Relaxed structures: Cs2Rb2TeSe

In Cs2Rb2TeSe, every Cs atom was replaced by Na, K or Tl. Each began in the structure of Cs2Rb2TeSe, and the atoms and the lattice relaxed within its symmetry.

Cs2Rb2TeSe (Imma), relaxed in PBEsol (GPAW):
{"group": "Imma", "cell": {"a": 8.377, "b": 8.387, "c": 16.69}, "sites": [["Cs", "8g", 0.25, 0.0136, 0.25], ["Rb", "8f", 0.2362, 0, 0], ["Se", "4e", 0, 0.25, 0.119], ["Te", "4e", 0, 0.25, 0.6186]]}

Tl2Rb2TeSe (C2/c), held on the lattice of Cs2Rb2TeSe, relaxed in PBEsol (GPAW):
{"group": "C2/c", "cell": {"a": 11.853, "b": 16.69, "c": 8.377, "beta": 134.96}, "sites": [["Rb", "8f", 0.25, 0.25, 0.7401], ["Se", "4e", 0, 0.3803, 0.25], ["Te", "4e", 0, 0.1089, 0.75], ["Tl", "8f", 0.2329, 0.5, 0.2331]]}
